Relaxed structures: Pb2SO5

Biaxial strain was applied to Pb2SO5 in the (001) plane. Positive strain is tensile. The atoms and the rest of the lattice relaxed, so that the only stress is the imposed one.

Pb2SO5 (C2/m), relaxed in PW91 (VASP):
{"group": "C2/m", "cell": {"a": 13.868, "b": 5.769, "c": 7.149, "beta": 114.35}, "sites": [["O", "4g", 0, 0.2523, 0], ["O", "4i", 0.113, 0, 0.429], ["O", "4i", 0.2112, 0.5, 0.2831], ["O", "8j", 0.1438, 0.211, 0.7463], ["Pb", "4i", 0.0262, 0.5, 0.2705], ["Pb", "4i", 0.1455, 0, 0.0966], ["S", "4i", 0.1717, 0, 0.6568]]}

Pb2SO5 (C2/m), relaxed in SCAN (VASP):
{"group": "C2/m", "cell": {"a": 13.648, "b": 5.651, "c": 7.007, "beta": 115.22}, "sites": [["O", "4g", 0, 0.2524, 0], ["O", "4i", 0.1045, 0, 0.4298], ["O", "4i", 0.2144, 0.5, 0.2869], ["O", "8j", 0.143, 0.2126, 0.7542], ["Pb", "4i", 0.0253, 0.5, 0.2739], ["Pb", "4i", 0.1474, 0, 0.1076], ["S", "4i", 0.1684, 0, 0.6606]]}

Pb2SO5 (C2/m), -1% biaxial strain in the (001) plane, relaxed in r2SCAN (VASP):
{"group": "C2/m", "cell": {"a": 13.643, "b": 5.643, "c": 7.085, "beta": 114.6}, "sites": [["O", "4g", 0, 0.2529, 0], ["O", "4i", 0.1046, 0, 0.4284], ["O", "4i", 0.2151, 0.5, 0.2934], ["O", "8j", 0.1424, 0.2134, 0.7487], ["Pb", "4i", 0.0247, 0.5, 0.2729], ["Pb", "4i", 0.1472, 0, 0.1052], ["S", "4i", 0.1679, 0, 0.6557]]}

Pb2SO5 (C2/m), -1% biaxial strain in the (001) plane, relaxed in PBE (Quantum ESPRESSO):
{"group": "C2/m", "cell": {"a": 13.82, "b": 5.738, "c": 7.193, "beta": 113.78}, "sites": [["O", "4g", 0, 0.2528, 0], ["O", "4i", 0.1112, 0, 0.432], ["O", "4i", 0.2119, 0.5, 0.2895], ["O", "8j", 0.1449, 0.2121, 0.7479], ["Pb", "4i", 0.0237, 0.5, 0.2684], ["Pb", "4i", 0.1459, 0, 0.0987], ["S", "4i", 0.1716, 0, 0.6566]]}

Pb2SO5 (C2/m), -1% biaxial strain in the (001) plane, relaxed in PW91 (VASP):
{"group": "C2/m", "cell": {"a": 13.731, "b": 5.712, "c": 7.161, "beta": 113.62}, "sites": [["O", "4g", 0, 0.2525, 0], ["O", "4i", 0.1117, 0, 0.4305], ["O", "4i", 0.2116, 0.5, 0.2875], ["O", "8j", 0.1434, 0.2129, 0.7469], ["Pb", "4i", 0.0241, 0.5, 0.2702], ["Pb", "4i", 0.1463, 0, 0.0981], ["S", "4i", 0.171, 0, 0.6561]]}

Pb2SO5 (C2/m), +1% biaxial strain in the (001) plane, relaxed in r2SCAN (VASP):
{"group": "C2/m", "cell": {"a": 13.92, "b": 5.757, "c": 7.062, "beta": 116.2}, "sites": [["O", "4g", 0, 0.2529, 0], ["O", "4i", 0.1061, 0, 0.4262], ["O", "4i", 0.2145, 0.5, 0.2847], ["O", "8j", 0.1435, 0.2095, 0.7494], ["Pb", "4i", 0.0279, 0.5, 0.2733], ["Pb", "4i", 0.146, 0, 0.1043], ["S", "4i", 0.1691, 0, 0.6584]]}

Pb2SO5 (C2/m), +1% biaxial strain in the (001) plane, relaxed in PBE (Quantum ESPRESSO):
{"group": "C2/m", "cell": {"a": 14.099, "b": 5.854, "c": 7.171, "beta": 115.19}, "sites": [["O", "4g", 0, 0.2528, 0], ["O", "4i", 0.1143, 0, 0.4285], ["O", "4i", 0.211, 0.5, 0.2808], ["O", "8j", 0.1458, 0.2082, 0.7459], ["Pb", "4i", 0.0286, 0.5, 0.2696], ["Pb", "4i", 0.1441, 0, 0.0944], ["S", "4i", 0.173, 0, 0.6575]]}

Pb2SO5 (C2/m), +1% biaxial strain in the (001) plane, relaxed in PW91 (VASP):
{"group": "C2/m", "cell": {"a": 14.008, "b": 5.827, "c": 7.138, "beta": 115.03}, "sites": [["O", "4g", 0, 0.2523, 0], ["O", "4i", 0.1144, 0, 0.4273], ["O", "4i", 0.2108, 0.5, 0.2794], ["O", "8j", 0.1445, 0.209, 0.7452], ["Pb", "4i", 0.0289, 0.5, 0.2712], ["Pb", "4i", 0.1445, 0, 0.0941], ["S", "4i", 0.1725, 0, 0.6571]]}

Pb2SO5 (C2/m), +2% biaxial strain in the (001) plane, relaxed in r2SCAN (VASP):
{"group": "C2/m", "cell": {"a": 14.059, "b": 5.814, "c": 7.053, "beta": 116.9}, "sites": [["O", "4g", 0, 0.2531, 0], ["O", "4i", 0.1072, 0, 0.4243], ["O", "4i", 0.214, 0.5, 0.2815], ["O", "8j", 0.1444, 0.2076, 0.7487], ["Pb", "4i", 0.0301, 0.5, 0.274], ["Pb", "4i", 0.145, 0, 0.1022], ["S", "4i", 0.1699, 0, 0.6587]]}

Pb2SO5 (C2/m), +2% biaxial strain in the (001) plane, relaxed in PBE (Quantum ESPRESSO):
{"group": "C2/m", "cell": {"a": 14.238, "b": 5.912, "c": 7.164, "beta": 115.82}, "sites": [["O", "4g", 0, 0.2529, 0], ["O", "4i", 0.1164, 0, 0.4265], ["O", "4i", 0.2103, 0.5, 0.2766], ["O", "8j", 0.1464, 0.2063, 0.744], ["Pb", "4i", 0.0318, 0.5, 0.2707], ["Pb", "4i", 0.1429, 0, 0.0909], ["S", "4i", 0.174, 0, 0.6573]]}

Pb2SO5 (C2/m), +2% biaxial strain in the (001) plane, relaxed in PW91 (VASP):
{"group": "C2/m", "cell": {"a": 14.147, "b": 5.885, "c": 7.129, "beta": 115.64}, "sites": [["O", "4g", 0, 0.2524, 0], ["O", "4i", 0.1162, 0, 0.4254], ["O", "4i", 0.21, 0.5, 0.2762], ["O", "8j", 0.1455, 0.2071, 0.7439], ["Pb", "4i", 0.0318, 0.5, 0.2721], ["Pb", "4i", 0.1433, 0, 0.091], ["S", "4i", 0.1736, 0, 0.6571]]}

Pb2SO5 (C2/m), +2% biaxial strain in the (001) plane, relaxed in SCAN (VASP):
{"group": "C2/m", "cell": {"a": 13.921, "b": 5.764, "c": 6.989, "beta": 116.71}, "sites": [["O", "4g", 0, 0.2523, 0], ["O", "4i", 0.107, 0, 0.4275], ["O", "4i", 0.2132, 0.5, 0.2775], ["O", "8j", 0.1442, 0.2088, 0.754], ["Pb", "4i", 0.0292, 0.5, 0.2747], ["Pb", "4i", 0.1459, 0, 0.1048], ["S", "4i", 0.1701, 0, 0.6628]]}

Pb2SO5 (C2/m), +2% biaxial strain in the (001) plane, other dimensions held, relaxed in r2SCAN (VASP):
{"group": "C2/m", "cell": {"a": 14.057, "b": 5.814, "c": 7.098, "beta": 115.87}, "sites": [["O", "4g", 0, 0.2529, 0], ["O", "4i", 0.1115, 0, 0.426], ["O", "4i", 0.2133, 0.5, 0.2806], ["O", "8j", 0.1437, 0.2076, 0.7448], ["Pb", "4i", 0.03, 0.5, 0.2722], ["Pb", "4i", 0.1441, 0, 0.0974], ["S", "4i", 0.1708, 0, 0.6571]]}

Pb2SO5 (C2/m), +2% biaxial strain in the (001) plane, other dimensions held, relaxed in PBE (Quantum ESPRESSO):
{"group": "C2/m", "cell": {"a": 14.238, "b": 5.912, "c": 7.207, "beta": 114.96}, "sites": [["O", "4g", 0, 0.2526, 0], ["O", "4i", 0.1199, 0, 0.4299], ["O", "4i", 0.2097, 0.5, 0.2747], ["O", "8j", 0.1462, 0.2062, 0.7431], ["Pb", "4i", 0.0314, 0.5, 0.2686], ["Pb", "4i", 0.1424, 0, 0.088], ["S", "4i", 0.1749, 0, 0.6577]]}

Pb2SO5 (C2/m), +2% biaxial strain in the (001) plane, other dimensions held, relaxed in PW91 (VASP):
{"group": "C2/m", "cell": {"a": 14.147, "b": 5.885, "c": 7.174, "beta": 114.79}, "sites": [["O", "4g", 0, 0.2522, 0], ["O", "4i", 0.1192, 0, 0.429], ["O", "4i", 0.2096, 0.5, 0.2749], ["O", "8j", 0.1454, 0.207, 0.7436], ["Pb", "4i", 0.0313, 0.5, 0.27], ["Pb", "4i", 0.1428, 0, 0.0887], ["S", "4i", 0.1743, 0, 0.6577]]}
